Monoclinic AuAg2Se2 from first principles

AuAg2Se2 was derived from AuAg2S2 (C2/m) by replacing S by Se.

We optimised the atoms and lattice with plane-wave PBEsol in VASP, keeping the symmetry. For comparison we relaxed it with the machine-learned potential PET-OMat-S and r2SCAN (VASP).

Computing times, on virtual CPUs of a shared Intel Xeon server
Method | k-points | One run
PBEsol (VASP) | 7×7×5 | 3 min on 2 CPUs
r2SCAN-L (VASP) | 7×7×5 | 3.9 min on 2 CPUs
r2SCAN (VASP) | 7×7×5 | 2.3 min on 8 CPUs
HSE06 (VASP) | 6×6×6 | 98 min on 16 CPUs
PET-OMat-S | n/a | under 1 s on 1 CPU
One run is the wall time to compute the 10-atom cell from scratch, at fixed geometry with those k-points, plus any analysis of its bands, orbitals and charges, which differs between methods. HSE06 (VASP) takes its exact exchange from every second k-point along each axis.

The density of states is a broadened average over interpolated bands, and can be 20% or more from the value at the Fermi level itself.

The crystal is monoclinic (C2/m). Its primitive cell in POSCAR format:
AuAg2Se2
1.0
6.1929 -2.4901 -0.2873
6.1929 2.4901 -0.2873
-2.7975 0 7.2897
Se Ag Au
4 4 2
Direct
0.1823 0.1823 0.0519
0.8177 0.8177 0.9481
0.4602 0.4602 0.7073
0.5398 0.5398 0.2927
0.096 0.096 0.4269
0.904 0.904 0.5731
0.3221 0.3221 0.8777
0.6779 0.6779 0.1223
0.3197 0.3197 0.3802
0.6803 0.6803 0.6198

Method | Formation energy (eV/atom) | Volume per atom (Å³) | Bulk modulus (GPa) | Density of states at E_F (states/eV per atom)
PBEsol | 0.026 | 22.08 | n/a | 0.19
PET-OMat-S | −0.048 | 26.60 | 13 | n/a
r2SCAN | −0.065 | 23.86 | n/a | 0.14

It has no band gap in PBEsol, and the states at the Fermi level are mainly Se p and Ag d. It has none in HSE06 either.

At 0 K, PET-OMat-S finds no imaginary vibration in a supercell of 80 atoms. In PBEsol it is unstable against its elements.